Relaxed structures: InNbO4

In InNbO4, one O atom in 16 (next to 1 Nb) was replaced by P, S or Se. All runs used one cell of 24 atoms, in which the atoms and the lattice relaxed.

P substituting for O (next to 1 Nb) in InNbO4 (P2/c), 1 in 16, spin-polarized, relaxed in HSE06:
24
Lattice="-4.833 -0.199 -5.1603 5.044 0.2735 -5.1692 -5.2216 -6.4216 0.0462" pbc="T T T"
Nb -2.186 -3.912 -8.97
In -0.026 -1.073 -8.928
O -6.192 -5.562 -8.15
O -1.3 -2.47 -7.976
O -3.439 -3.793 -7.423
O 1.155 -0.668 -7.071
In -4.819 -5.121 -6.539
Nb -2.549 -2.113 -6.307
O -1.286 -0.986 -5.56
O 3.614 -0.802 -5.571
O -6.356 -4.056 -5.511
O -1.522 -3.766 -5.485
O -3.656 -2.646 -4.836
O 1.412 -2.395 -4.791
O -3.784 -5.407 -4.681
P -8.745 -6.015 -4.598
Nb -2.602 -4.251 -3.906
In -0.105 -1.212 -3.827
O -6.14 -5.614 -3.123
O -1.531 -2.477 -2.898
O -3.641 -3.756 -2.327
O 1.164 -0.842 -2.193
In -5.025 -5.086 -1.436
Nb -2.569 -2.142 -1.294

P substituting for O (next to 1 Nb) in InNbO4 (P2/c), 1 in 16, spin-polarized, relaxed in PBEsol:
24
Lattice="-4.851 -0.1384 -5.2234 4.9857 0.1074 -5.1564 -5.0658 -6.1524 -0.0534" pbc="T T T"
Nb -2.212 -3.812 -9.01
In -0.029 -1.118 -9.017
O -6.103 -5.391 -8.32
O -1.283 -2.412 -7.989
O -3.44 -3.75 -7.491
O 1.169 -0.754 -7.142
In -4.864 -5.067 -6.569
Nb -2.541 -2.021 -6.341
O -1.207 -0.807 -5.688
O 3.651 -0.768 -5.677
O -6.281 -3.806 -5.6
O -1.503 -3.656 -5.54
P -8.476 -5.803 -4.873
O -3.661 -2.643 -4.902
O 1.447 -2.402 -4.822
O -3.77 -5.412 -4.713
Nb -2.581 -4.18 -3.942
In -0.017 -1.098 -3.928
O -6.075 -5.371 -3.22
O -1.485 -2.382 -3.015
O -3.563 -3.669 -2.365
O 1.182 -0.886 -2.205
In -5.067 -4.959 -1.445
Nb -2.465 -2.033 -1.384

P substituting for O (next to 1 Nb) in InNbO4 (P2/c), 1 in 16, spin-polarized, relaxed in r2SCAN:
24
Lattice="-4.8541 -0.1691 -5.2417 5.0005 0.1106 -5.1846 -5.095 -6.1954 -0.0644" pbc="T T T"
Nb -2.23 -3.87 -9.072
In -0.015 -1.173 -9.046
O -6.149 -5.475 -8.346
O -1.276 -2.472 -8.038
O -3.449 -3.798 -7.535
O 1.175 -0.774 -7.173
In -4.878 -5.118 -6.624
Nb -2.512 -2.062 -6.387
O -1.213 -0.87 -5.701
O 3.666 -0.791 -5.701
O -6.301 -3.875 -5.633
O -1.512 -3.725 -5.577
O -3.641 -2.64 -4.932
P -8.609 -5.793 -4.846
O -3.795 -5.446 -4.753
O 1.46 -2.39 -4.843
Nb -2.598 -4.23 -3.978
In -0.012 -1.11 -3.936
O -6.103 -5.433 -3.246
O -1.47 -2.402 -3.016
O -3.587 -3.696 -2.408
O 1.196 -0.87 -2.202
In -5.076 -4.99 -1.502
Nb -2.455 -2.045 -1.393

S substituting for O (next to 1 Nb) in InNbO4 (P2/c), 1 in 16, relaxed in HSE06:
24
Lattice="-4.8795 -0.1389 -5.201 5.0299 0.1029 -5.1476 -5.0993 -6.0317 -0.0492" pbc="T T T"
In -0.011 -1.103 -8.973
Nb -2.289 -3.77 -8.939
O -6.17 -5.337 -8.29
O -1.338 -2.375 -7.991
O -3.508 -3.728 -7.497
O 1.248 -0.743 -7.188
In -4.94 -4.994 -6.523
Nb -2.504 -1.847 -6.26
O -1.015 -0.845 -5.721
O 3.723 -0.704 -5.674
O -6.334 -3.725 -5.552
O -1.534 -3.579 -5.528
S -8.552 -5.717 -4.937
O -3.635 -2.526 -4.85
O 1.474 -2.352 -4.825
O -3.793 -5.303 -4.699
Nb -2.606 -4.119 -3.918
In 0.006 -1.108 -3.887
O -6.155 -5.293 -3.197
O -1.475 -2.363 -2.969
O -3.601 -3.635 -2.351
O 1.221 -0.838 -2.209
In -5.152 -4.831 -1.442
Nb -2.447 -1.979 -1.355

S substituting for O (next to 1 Nb) in InNbO4 (P2/c), 1 in 16, relaxed in PBEsol:
24
Lattice="-4.8818 -0.11 -5.2128 5.0207 0.086 -5.1486 -5.0691 -5.989 -0.0478" pbc="T T T"
Nb -2.269 -3.735 -8.953
In -0.011 -1.077 -8.99
O -6.141 -5.279 -8.292
O -1.33 -2.336 -7.995
O -3.49 -3.652 -7.477
O 1.252 -0.718 -7.202
In -4.916 -4.941 -6.519
Nb -2.519 -1.838 -6.28
O -1.013 -0.825 -5.744
O 3.728 -0.682 -5.687
O -6.306 -3.659 -5.553
O -1.523 -3.555 -5.529
S -8.498 -5.66 -4.952
O -3.642 -2.515 -4.85
O 1.472 -2.36 -4.837
O -3.779 -5.289 -4.697
Nb -2.582 -4.088 -3.91
In 0.007 -1.104 -3.91
O -6.143 -5.26 -3.217
O -1.472 -2.358 -2.983
O -3.59 -3.603 -2.33
O 1.201 -0.817 -2.211
In -5.146 -4.841 -1.432
Nb -2.454 -1.963 -1.363

S substituting for O (next to 1 Nb) in InNbO4 (P2/c), 1 in 16, relaxed in r2SCAN:
24
Lattice="-4.8942 -0.1278 -5.2282 5.0295 0.0924 -5.16 -5.0941 -6.0112 -0.0565" pbc="T T T"
Nb -2.296 -3.763 -8.98
In -0.017 -1.104 -9.007
O -6.178 -5.327 -8.32
O -1.343 -2.363 -8.019
O -3.518 -3.687 -7.511
O 1.248 -0.73 -7.223
In -4.946 -4.973 -6.551
Nb -2.523 -1.842 -6.294
O -1.018 -0.836 -5.753
O 3.736 -0.678 -5.699
O -6.327 -3.689 -5.577
O -1.533 -3.577 -5.547
S -8.553 -5.682 -4.961
O -3.656 -2.527 -4.872
O 1.474 -2.347 -4.847
O -3.803 -5.312 -4.724
Nb -2.606 -4.118 -3.931
In 0.006 -1.105 -3.914
O -6.164 -5.285 -3.226
O -1.472 -2.362 -2.989
O -3.611 -3.624 -2.356
O 1.207 -0.813 -2.215
In -5.163 -4.851 -1.452
Nb -2.448 -1.962 -1.368

Se substituting for O (next to 1 Nb) in InNbO4 (P2/c), 1 in 16, relaxed in HSE06:
24
Lattice="-4.9044 -0.2647 -5.1793 5.1115 0.1692 -5.1791 -5.2665 -6.2571 -0.0568" pbc="T T T"
Nb -2.385 -3.911 -8.94
In -0.031 -1.227 -8.941
O -6.321 -5.624 -8.296
O -1.302 -2.601 -7.942
O -3.611 -4.055 -7.578
O 1.259 -0.809 -7.193
In -5.073 -5.271 -6.551
Nb -2.477 -1.925 -6.201
O -0.976 -0.91 -5.705
O -6.485 -4.011 -5.571
O 3.706 -0.805 -5.605
O -1.602 -3.682 -5.535
Se -8.775 -6.034 -4.953
O -3.686 -2.64 -4.859
O 1.46 -2.392 -4.82
O -3.889 -5.452 -4.727
Nb -2.71 -4.273 -3.978
In -0.018 -1.127 -3.838
O -6.264 -5.533 -3.192
O -1.482 -2.416 -2.962
O -3.654 -3.722 -2.408
O 1.328 -0.936 -2.276
In -5.263 -4.771 -1.556
Nb -2.461 -2.1 -1.356

Se substituting for O (next to 1 Nb) in InNbO4 (P2/c), 1 in 16, relaxed in PBEsol:
24
Lattice="-4.9048 -0.1798 -5.2207 5.0559 0.1023 -5.1667 -5.1499 -6.1036 -0.074" pbc="T T T"
Nb -2.305 -3.787 -8.977
In -0.046 -1.148 -8.992
O -6.236 -5.434 -8.323
O -1.31 -2.453 -7.988
O -3.533 -3.821 -7.536
O 1.253 -0.763 -7.212
In -4.985 -5.091 -6.565
Nb -2.517 -1.915 -6.274
O -0.997 -0.894 -5.758
O 3.723 -0.726 -5.696
O -6.376 -3.8 -5.591
O -1.576 -3.637 -5.554
Se -8.582 -5.83 -4.994
O -3.688 -2.596 -4.876
O 1.481 -2.381 -4.847
O -3.841 -5.388 -4.725
Nb -2.661 -4.176 -3.943
In -0.002 -1.121 -3.907
O -6.209 -5.382 -3.26
O -1.492 -2.399 -3.009
O -3.637 -3.662 -2.369
O 1.244 -0.89 -2.247
In -5.242 -4.864 -1.508
Nb -2.453 -2.016 -1.385

Se substituting for O (next to 1 Nb) in InNbO4 (P2/c), 1 in 16, relaxed in r2SCAN:
24
Lattice="-4.9185 -0.2148 -5.2307 5.0777 0.1211 -5.1837 -5.1998 -6.1504 -0.0801" pbc="T T T"
Nb -2.355 -3.835 -8.999
In -0.044 -1.196 -9.003
O -6.29 -5.519 -8.353
O -1.322 -2.51 -8.004
O -3.583 -3.897 -7.58
O 1.252 -0.784 -7.235
In -5.038 -5.158 -6.598
Nb -2.514 -1.917 -6.275
O -0.995 -0.904 -5.762
O 3.731 -0.733 -5.691
O -6.422 -3.867 -5.616
O -1.594 -3.665 -5.573
Se -8.678 -5.889 -5
O -3.706 -2.621 -4.898
O 1.478 -2.369 -4.853
O -3.879 -5.429 -4.756
Nb -2.695 -4.229 -3.978
In -0.003 -1.117 -3.902
O -6.245 -5.434 -3.256
O -1.487 -2.401 -3.009
O -3.661 -3.692 -2.407
O 1.269 -0.889 -2.258
In -5.261 -4.844 -1.541
Nb -2.444 -2.029 -1.386
